Relaxed structures: Si4C3Ge

One point defect at a time was put into Si4C3Ge: Si-on-C antisite; Si vacancy (site 1 of 2). The perfect cell has 32 atoms. Its lattice was held, and the atoms relaxed.

Si4C3Ge (P63mc), relaxed in PBEsol (VASP):
{"group": "P6_3mc", "cell": {"a": 6.561, "c": 5.39}, "sites": [["C", "6c", 0.16, 0.32, 0.1249], ["Ge", "2b", "1/3", "2/3", 0.6278], ["Si", "2b", "1/3", "2/3", 0.0533], ["Si", "6c", 0.1484, 0.2968, 0.4814]]}

A neutral Si-on-C antisite in Si4C3Ge (P63mc), 32-atom cell, relaxed in PBEsol (VASP):
32
Lattice="6.561 0 0 -3.2805 5.682 0 0 0 10.7792" pbc="T T T"
Si 1.433 0.88 0.03
Si 3.235 4.001 0.03
Si 5.097 0.845 0.138
C 1.556 0.981 1.921
C 3.209 3.845 1.921
Ge 0 3.788 2.001
C 4.984 0.911 2.055
Si 3.256 1.908 2.361
Si -1.887 4.878 2.482
Si 0.009 1.678 2.797
Si 1.832 4.835 2.797
C 0.065 1.741 4.717
Ge 3.308 1.878 4.685
Si -1.524 4.668 4.665
C 1.805 4.755 4.717
Si 0.338 3.593 5.14
Si 5.135 0.823 5.492
Si 1.463 0.949 5.653
Si 3.191 3.94 5.653
C 4.971 0.918 7.403
Ge -0.041 3.811 7.397
C 1.548 0.975 7.519
C 3.21 3.854 7.519
Si 3.274 1.898 7.839
Si -0.053 1.719 8.221
Si -1.87 4.867 8.186
Si 1.765 4.868 8.221
C -0.046 1.836 10.111
Ge 3.295 1.886 10.101
C -1.726 4.785 10.097
C 1.668 4.804 10.111
Si -0.01 3.794 10.489

A neutral Si vacancy (site 1 of 2) in Si4C3Ge (P63mc), 32-atom cell, spin-polarized, relaxed in PBEsol (VASP):
31
Lattice="6.561 0 0 -3.2805 5.682 0 0 0 10.7792" pbc="T T T"
Si 1.434 0.9 0.073
Si 5.082 0.854 0.099
Si 3.218 3.991 0.073
C 1.615 1.093 1.919
C 3.142 3.736 1.919
C 5.011 0.895 2.01
Ge -0.454 4.05 2.204
Si 3.289 1.889 2.38
Si 0.056 1.652 2.787
Si 1.878 4.808 2.787
C 0.093 1.755 4.703
Ge 3.353 1.852 4.666
C 1.807 4.724 4.703
C -1.531 4.672 4.986
Si 0.11 3.725 5.058
Si 1.554 0.784 5.495
Si 5.173 0.802 5.463
Si 3.379 3.944 5.495
C 1.575 0.929 7.424
C 5.001 0.901 7.382
Ge -0.012 3.795 7.362
C 3.263 3.854 7.424
Si 3.295 1.886 7.763
Si -0.011 1.702 8.187
Si 1.801 4.841 8.187
Si -1.84 4.85 8.18
Ge 3.278 1.895 10.026
C -0.043 1.868 10.113
C -1.764 4.806 10.095
C 1.642 4.785 10.113
Si -0.085 3.837 10.597
